Relaxed structures: Ba2ScO4

In Ba2ScO4, every O atom was replaced by C, N, S or Se. Each began in the structure of Ba2ScO4, and the atoms and the lattice relaxed within its symmetry.

Ba2ScO4 (I4/mmm), relaxed in PBEsol (Quantum ESPRESSO):
{"group": "I4/mmm", "cell": {"a": 4.136, "c": 13.257}, "sites": [["Ba", "4e", 0, 0, 0.3572], ["O", "4c", 0, 0.5, 0], ["O", "4e", 0, 0, 0.1597], ["Sc", "2a", 0, 0, 0]]}

Ba2ScO4 (I4/mmm), relaxed in TM (VASP):
{"group": "I4/mmm", "cell": {"a": 4.166, "c": 13.335}, "sites": [["Ba", "4e", 0, 0, 0.3571], ["O", "4c", 0, 0.5, 0], ["O", "4e", 0, 0, 0.1606], ["Sc", "2a", 0, 0, 0]]}

Ba2ScC4 (I4/mmm), unstable to distortion according to a learned potential, relaxed in PBEsol (Quantum ESPRESSO):
{"group": "I4/mmm", "cell": {"a": 4.278, "c": 14.628}, "sites": [["Ba", "4e", 0, 0, 0.3543], ["C", "4c", 0, 0.5, 0], ["C", "4e", 0, 0, 0.1454], ["Sc", "2a", 0, 0, 0]]}

Ba2ScC4 (I4/mmm), unstable to distortion according to a learned potential, relaxed in TM (VASP):
{"group": "I4/mmm", "cell": {"a": 4.339, "c": 14.713}, "sites": [["Ba", "4e", 0, 0, 0.3553], ["C", "4c", 0, 0.5, 0], ["C", "4e", 0, 0, 0.147], ["Sc", "2a", 0, 0, 0]]}

Ba2ScN4 (I4/mmm), relaxed in PBEsol (Quantum ESPRESSO):
{"group": "I4/mmm", "cell": {"a": 4.224, "c": 13.612}, "sites": [["Ba", "4e", 0, 0, 0.358], ["N", "4c", 0, 0.5, 0], ["N", "4e", 0, 0, 0.1545], ["Sc", "2a", 0, 0, 0]]}

Ba2ScN4 (I4/mmm), relaxed in TM (VASP):
{"group": "I4/mmm", "cell": {"a": 4.263, "c": 13.737}, "sites": [["Ba", "4e", 0, 0, 0.3582], ["N", "4c", 0, 0.5, 0], ["N", "4e", 0, 0, 0.1551], ["Sc", "2a", 0, 0, 0]]}

Ba2ScS4 (I4/mmm), relaxed in PBEsol (Quantum ESPRESSO):
{"group": "I4/mmm", "cell": {"a": 4.879, "c": 15.572}, "sites": [["Ba", "4e", 0, 0, 0.3608], ["S", "4c", 0, 0.5, 0], ["S", "4e", 0, 0, 0.1647], ["Sc", "2a", 0, 0, 0]]}

Ba2ScS4 (I4/mmm), relaxed in TM (VASP):
{"group": "I4/mmm", "cell": {"a": 4.918, "c": 15.705}, "sites": [["Ba", "4e", 0, 0, 0.3611], ["S", "4c", 0, 0.5, 0], ["S", "4e", 0, 0, 0.165], ["Sc", "2a", 0, 0, 0]]}

Ba2ScSe4 (I4/mmm), relaxed in PBEsol (Quantum ESPRESSO):
{"group": "I4/mmm", "cell": {"a": 5.087, "c": 16.199}, "sites": [["Ba", "4e", 0, 0, 0.3609], ["Sc", "2a", 0, 0, 0], ["Se", "4c", 0, 0.5, 0], ["Se", "4e", 0, 0, 0.1661]]}

Ba2ScSe4 (I4/mmm), relaxed in TM (VASP):
{"group": "I4/mmm", "cell": {"a": 5.123, "c": 16.333}, "sites": [["Ba", "4e", 0, 0, 0.3614], ["Sc", "2a", 0, 0, 0], ["Se", "4c", 0, 0.5, 0], ["Se", "4e", 0, 0, 0.1663]]}

Ba2ScN4 (I4/mmm), held on the lattice of Ba2ScO4, relaxed in r2SCAN (VASP):
{"group": "I4/mmm", "cell": {"a": 4.169, "c": 13.344}, "sites": [["Ba", "4e", 0, 0, 0.3561], ["N", "4c", 0, 0.5, 0], ["N", "4e", 0, 0, 0.157], ["Sc", "2a", 0, 0, 0]]}

Ba2ScN4 (I4/mmm), held on the lattice of Ba2ScO4, relaxed in PBEsol (Quantum ESPRESSO):
{"group": "I4/mmm", "cell": {"a": 4.136, "c": 13.257}, "sites": [["Ba", "4e", 0, 0, 0.3564], ["N", "4c", 0, 0.5, 0], ["N", "4e", 0, 0, 0.1567], ["Sc", "2a", 0, 0, 0]]}

Ba2ScN4 (I4/mmm), held on the lattice of Ba2ScO4, relaxed in TM (VASP):
{"group": "I4/mmm", "cell": {"a": 4.166, "c": 13.334}, "sites": [["Ba", "4e", 0, 0, 0.3566], ["N", "4c", 0, 0.5, 0], ["N", "4e", 0, 0, 0.1575], ["Sc", "2a", 0, 0, 0]]}
